Relaxed structures: PdAg3

In PdAg3, every Pd atom was replaced by Cu or Pt. Each began in the structure of PdAg3, and the atoms and the lattice relaxed within its symmetry.

PdAg3 (Pm-3m), relaxed in r2SCAN (our DFT code):
{"group": "Pm-3m", "cell": {"a": 4.049}, "sites": [["Ag", "3c", 0, 0.5, 0.5], ["Pd", "1a", 0, 0, 0]]}

PdAg3 (Pm-3m), relaxed in PBEsol+SOC (VASP):
{"group": "Pm-3m", "cell": {"a": 4.001}, "sites": [["Ag", "3c", 0, 0.5, 0.5], ["Pd", "1a", 0, 0, 0]]}

PdAg3 (Pm-3m), relaxed in rMS-RPBEl (VASP):
{"group": "Pm-3m", "cell": {"a": 4.046}, "sites": [["Ag", "3c", 0, 0.5, 0.5], ["Pd", "1a", 0, 0, 0]]}

PdAg3 (Pm-3m), relaxed in r2SCAN+SOC (our DFT code):
{"group": "Pm-3m", "cell": {"a": 4.048}, "sites": [["Ag", "3c", 0, 0.5, 0.5], ["Pd", "1a", 0, 0, 0]]}

PdAg3 (Pm-3m), relaxed in WC (SIESTA):
{"group": "Pm-3m", "cell": {"a": 4.021}, "sites": [["Ag", "3c", 0, 0.5, 0.5], ["Pd", "1a", 0, 0, 0]]}

CuAg3 (Pm-3m), relaxed in PBEsol+SOC (VASP):
{"group": "Pm-3m", "cell": {"a": 3.946}, "sites": [["Ag", "3c", 0, 0.5, 0.5], ["Cu", "1a", 0, 0, 0]]}

CuAg3 (Pm-3m), relaxed in rMS-RPBEl (VASP):
{"group": "Pm-3m", "cell": {"a": 3.99}, "sites": [["Ag", "3c", 0, 0.5, 0.5], ["Cu", "1a", 0, 0, 0]]}

CuAg3 (Pm-3m), relaxed in r2SCAN+SOC (our DFT code):
{"group": "Pm-3m", "cell": {"a": 3.988}, "sites": [["Ag", "3c", 0, 0.5, 0.5], ["Cu", "1a", 0, 0, 0]]}

CuAg3 (Pm-3m), relaxed in WC (SIESTA):
{"group": "Pm-3m", "cell": {"a": 3.965}, "sites": [["Ag", "3c", 0, 0.5, 0.5], ["Cu", "1a", 0, 0, 0]]}

PtAg3 (Pm-3m), relaxed in PBEsol+SOC (VASP):
{"group": "Pm-3m", "cell": {"a": 4.006}, "sites": [["Ag", "3c", 0, 0.5, 0.5], ["Pt", "1a", 0, 0, 0]]}

CuAg3 (Pm-3m), held on the lattice of PdAg3, relaxed in r2SCAN (our DFT code):
{"group": "Pm-3m", "cell": {"a": 4.049}, "sites": [["Ag", "3c", 0, 0.5, 0.5], ["Cu", "1a", 0, 0, 0]]}

CuAg3 (Pm-3m), held on the lattice of PdAg3, relaxed in PBEsol (our DFT code):
{"group": "Pm-3m", "cell": {"a": 4.004}, "sites": [["Ag", "3c", 0, 0.5, 0.5], ["Cu", "1a", 0, 0, 0]]}

CuAg3 (Pm-3m), held on the lattice of PdAg3, relaxed in PBEsol+SOC (VASP):
{"group": "Pm-3m", "cell": {"a": 4.001}, "sites": [["Ag", "3c", 0, 0.5, 0.5], ["Cu", "1a", 0, 0, 0]]}

CuAg3 (Pm-3m), held on the lattice of PdAg3, relaxed in rMS-RPBEl (VASP):
{"group": "Pm-3m", "cell": {"a": 4.046}, "sites": [["Ag", "3c", 0, 0.5, 0.5], ["Cu", "1a", 0, 0, 0]]}

CuAg3 (Pm-3m), held on the lattice of PdAg3, relaxed in r2SCAN+SOC (our DFT code):
{"group": "Pm-3m", "cell": {"a": 4.048}, "sites": [["Ag", "3c", 0, 0.5, 0.5], ["Cu", "1a", 0, 0, 0]]}

CuAg3 (Pm-3m), held on the lattice of PdAg3, relaxed in WC (SIESTA):
{"group": "Pm-3m", "cell": {"a": 4.021}, "sites": [["Ag", "3c", 0, 0.5, 0.5], ["Cu", "1a", 0, 0, 0]]}
